Relaxed structures from a DFT study of interstitial As in BeO (P63mc)

They can include metastable forms and reference structures, such as a clean host or a free molecule. Learned potentials proposed many of the starting structures, and made any amorphous part.

A periodic cell (AsBe52O52, charge -2, net moment 1 μB), relaxed in DD-RSH-CAM:
105
Lattice="6.7271 6.991 0 -2.6908 9.3213 0 4.0363 2.3303 8.741" pbc="T T T"
Be 1.365 8.564 0.015
Be 0.052 10.878 0.003
O 5.408 6.161 1.507
O 3.988 8.597 1.488
O 6.8 8.569 1.513
O 1.378 3.857 1.558
O 4.059 3.894 1.632
O 2.711 6.217 1.621
O -0.023 6.27 1.551
O -1.339 8.578 1.638
O 0.036 10.888 1.644
O 2.704 10.905 1.605
O 5.398 10.883 1.583
O 4.044 13.214 1.617
O 1.358 8.569 1.652
Be 5.396 7.786 1.788
Be 1.3 5.42 2.08
Be 4.047 10.122 2.13
Be 5.404 12.429 2.138
Be 2.7 3.142 2.174
Be 4.069 5.456 2.167
Be 0.014 7.781 2.156
Be 2.705 7.766 2.179
Be -1.325 10.129 2.164
Be 1.373 10.12 2.175
Be 6.752 10.1 2.161
Be 2.705 12.452 2.164
Be 4.06 14.76 2.153
O 1.031 5.323 3.535
O 2.736 3.165 3.831
O 4.181 5.419 3.805
O 0.021 7.777 3.796
O 2.643 7.825 3.844
As 5.369 7.77 3.799
O 8.207 7.803 3.828
O 6.665 10.029 3.766
O 1.377 10.136 3.823
O 3.966 10.253 3.775
O 5.354 12.398 3.776
O 2.696 12.474 3.811
O 4.186 14.639 3.796
Be 5.417 10.862 4.322
Be 4.101 13.135 4.347
Be 6.728 13.168 4.268
Be 4.054 3.92 4.382
Be 1.335 8.536 4.356
Be 0.08 10.924 4.358
Be 2.677 10.972 4.35
Be 5.444 15.53 4.354
Be 1.655 4.293 4.503
Be 5.595 5.888 4.5
Be 7.085 8.734 4.517
Be 3.803 8.844 4.487
Be 3.115 6.432 4.687
O 2.283 5.41 5.377
O 4.076 3.861 6.033
O 1.384 8.554 6.007
O 5.423 10.917 6
O 2.664 10.982 6.002
O 4.118 13.133 6.008
O 6.717 13.2 5.976
O 5.483 15.512 6.002
O 6.759 17.852 6.009
O 5.649 5.946 6.063
O 3.674 6.844 6.14
O 6.768 8.492 6.061
O 3.959 8.956 6.059
O 7.969 10.656 6.114
Be 5.143 7.612 6.363
Be 7.983 12.263 6.446
Be 2.68 3.089 6.541
Be 1.375 10.124 6.522
Be 5.441 12.417 6.525
Be 2.715 12.47 6.539
Be 6.804 14.737 6.521
Be 4.177 5.443 6.56
Be 8.083 7.732 6.552
Be 2.825 8.011 6.614
Be 6.663 9.997 6.577
Be 4.047 10.331 6.585
Be 4.219 14.658 6.585
O 8.103 12.448 8.107
O 4.069 5.425 8.179
O 6.813 5.409 8.216
O 8.086 7.743 8.176
O 2.694 7.827 8.217
O 5.361 7.752 8.16
O 6.686 10.074 8.209
O 9.44 10.089 8.188
O 4.051 10.189 8.225
O 2.743 12.45 8.183
O 5.432 12.435 8.2
O 6.769 14.766 8.182
O 8.111 17.101 8.164
Be 8.043 10.891 8.632
Be 4.093 3.905 8.666
Be 5.414 6.208 8.685
Be 6.71 8.521 8.699
Be 9.434 8.511 8.66
Be 4.054 8.587 8.692
Be 2.709 10.912 8.735
Be 6.769 13.219 8.698
Be 9.452 13.222 8.664
Be 5.421 15.531 8.737
Be 8.094 15.555 8.726

A periodic cell (AsBe52O52, net moment 1 μB), relaxed in HSE06:
105
Lattice="6.7271 6.991 0 -2.6908 9.3213 0 4.0363 2.3303 8.741" pbc="T T T"
Be -1.36 8.538 0.009
Be 1.324 8.552 0.022
Be 1.326 13.172 -0.001
Be 4.024 13.176 0.005
Be 5.379 8.047 1.426
O 5.381 5.962 1.53
O 3.913 8.685 1.462
O 6.85 8.677 1.452
O 3.999 3.814 1.637
O 1.37 3.925 1.621
O -0.002 6.211 1.641
O 2.709 6.231 1.635
O -0.017 10.846 1.645
O 2.651 10.887 1.628
O 5.386 10.855 1.632
O 4.045 13.126 1.642
O -1.379 8.536 1.657
O 1.326 8.54 1.663
Be 6.772 10.148 2.148
Be 2.666 3.073 2.172
Be 3.999 5.344 2.151
Be 1.358 5.463 2.164
Be -0.014 7.759 2.18
Be 2.706 7.791 2.165
Be -1.38 10.1 2.172
Be 1.324 10.089 2.182
Be 3.993 10.146 2.157
Be 2.667 12.405 2.178
Be 5.399 12.393 2.173
Be 4.053 14.65 2.167
As 5.376 7.326 3.279
O 2.654 3.037 3.838
O 3.932 5.23 3.843
O 1.359 5.467 3.821
O -0.011 7.754 3.826
O 2.701 7.801 3.849
O 1.316 10.08 3.838
O 3.958 10.174 3.801
O 6.808 10.17 3.802
O 2.66 12.4 3.836
O 5.416 12.351 3.824
O 4.123 14.532 3.842
O 8.04 7.761 3.86
Be 3.973 3.763 4.385
Be 1.38 3.932 4.355
Be 5.382 5.728 4.447
Be 2.703 6.212 4.36
Be 1.309 8.527 4.368
Be -0.012 10.834 4.384
Be 5.392 10.819 4.359
Be 2.642 10.89 4.361
Be 4.083 13.059 4.374
Be 6.722 13.188 4.35
Be 5.356 15.486 4.373
O 5.373 8.432 4.645
Be 3.853 8.761 4.568
Be 6.898 8.751 4.559
O 4.019 3.86 6.048
O 2.686 6.235 6
O 5.382 6.154 5.997
O 1.289 8.529 6.015
O 9.447 8.539 6.047
O 5.376 10.846 6.022
O 2.672 10.884 6.011
O 8.097 10.905 6.031
O 4.039 13.163 6.018
O 6.708 13.195 5.998
O 5.362 15.518 6.018
O 3.837 8.623 6.185
O 6.917 8.619 6.169
Be 5.377 7.842 6.318
Be 4.016 5.456 6.532
Be 1.357 10.078 6.548
Be 2.693 12.41 6.538
Be 8.071 12.462 6.516
Be 6.695 14.744 6.545
Be 2.684 3.097 6.562
Be 8.124 7.739 6.602
Be 2.611 7.765 6.611
Be 3.998 10.135 6.624
Be 6.743 10.131 6.591
Be 5.382 12.403 6.55
Be 4.035 14.733 6.56
O 4.033 5.482 8.144
O 8.059 12.477 8.143
O 6.713 5.417 8.195
O 8.07 7.723 8.214
O 2.661 7.753 8.237
O 5.379 7.785 8.165
O 4.023 10.124 8.249
O 6.689 10.119 8.197
O 2.712 12.41 8.165
O 5.379 12.424 8.201
O 6.707 14.753 8.194
O 8.093 17.059 8.18
O 9.41 10.103 8.308
Be 4.144 3.958 8.611
Be 7.958 10.958 8.627
Be 5.387 6.261 8.695
Be 9.421 8.429 8.706
Be 4.039 8.538 8.712
Be 6.713 8.539 8.699
Be 4.037 13.192 8.735
Be 6.706 13.218 8.724
Be 9.41 13.212 8.724

A periodic cell (AsBe52O52, net moment 1 μB), relaxed in DD-RSH-CAM:
105
Lattice="6.7271 6.991 0 -2.6908 9.3213 0 4.0363 2.3303 8.741" pbc="T T T"
Be -1.36 8.533 0.01
Be 1.319 8.556 0.019
Be 4.029 13.174 0.006
Be 5.38 8.145 1.4
O 5.383 5.885 1.542
O 3.9 8.716 1.459
O 6.863 8.708 1.453
O 3.99 3.798 1.636
O 1.373 3.935 1.625
O -0.001 6.212 1.645
O 2.715 6.232 1.646
O -0.019 10.842 1.646
O 2.646 10.892 1.634
O 5.391 10.86 1.631
O 4.054 13.109 1.645
O -1.382 8.535 1.657
O 1.324 8.541 1.661
Be 2.663 3.068 2.171
Be 4 5.32 2.151
Be 1.361 5.469 2.168
Be -0.014 7.761 2.179
Be 2.704 7.796 2.164
Be -1.379 10.101 2.171
Be 1.32 10.089 2.184
Be 3.986 10.164 2.158
Be 6.782 10.167 2.151
Be 2.663 12.403 2.179
Be 5.402 12.391 2.175
Be 4.057 14.625 2.167
As 5.377 7.297 3.221
O 2.651 3.034 3.84
O 1.358 5.466 3.829
O -0.01 7.756 3.827
O 2.706 7.803 3.85
O 1.316 10.08 3.843
O 3.956 10.18 3.805
O 6.807 10.173 3.811
O 2.66 12.394 3.841
O 5.419 12.354 3.828
O 4.126 14.521 3.849
O 3.93 5.218 3.852
O 8.036 7.764 3.863
Be 3.97 3.757 4.384
Be 1.379 3.93 4.358
Be 5.382 5.721 4.433
Be 2.703 6.208 4.362
Be 1.313 8.526 4.368
Be -0.016 10.833 4.383
Be 5.392 10.829 4.359
Be 2.641 10.89 4.366
Be 4.086 13.057 4.378
Be 6.723 13.191 4.355
Be 5.356 15.483 4.374
O 5.372 8.402 4.593
Be 6.883 8.749 4.553
Be 3.867 8.763 4.557
O 5.382 6.147 5.982
O 2.687 6.236 6.001
O 1.293 8.534 6.017
O 5.377 10.848 6.021
O 2.668 10.881 6.019
O 8.098 10.902 6.041
O 4.039 13.158 6.022
O 6.711 13.196 6.003
O 5.363 15.519 6.019
O 4.017 3.856 6.053
O 9.44 8.54 6.053
O 3.856 8.621 6.168
O 6.898 8.618 6.158
Be 5.377 7.836 6.282
Be 4.018 5.457 6.531
Be 2.693 12.406 6.543
Be 8.074 12.462 6.52
Be 6.698 14.747 6.544
Be 2.686 3.097 6.559
Be 8.111 7.745 6.603
Be 2.622 7.773 6.601
Be 1.351 10.081 6.554
Be 3.998 10.131 6.62
Be 6.738 10.128 6.594
Be 5.382 12.403 6.551
Be 4.036 14.732 6.555
O 4.037 5.486 8.14
O 8.058 12.481 8.144
O 6.714 5.42 8.19
O 8.066 7.725 8.211
O 2.666 7.756 8.228
O 5.383 7.788 8.18
O 4.024 10.123 8.244
O 6.688 10.12 8.199
O 2.712 12.41 8.169
O 5.378 12.429 8.203
O 6.709 14.753 8.195
O 8.089 17.06 8.185
O 9.41 10.111 8.349
Be 4.158 3.967 8.617
Be 7.946 10.967 8.631
Be 5.391 6.265 8.696
Be 9.417 8.415 8.735
Be 4.045 8.539 8.715
Be 6.713 8.539 8.709
Be 4.036 13.196 8.734
Be 6.704 13.222 8.728
Be 9.414 13.219 8.718
Be 5.362 15.501 8.739
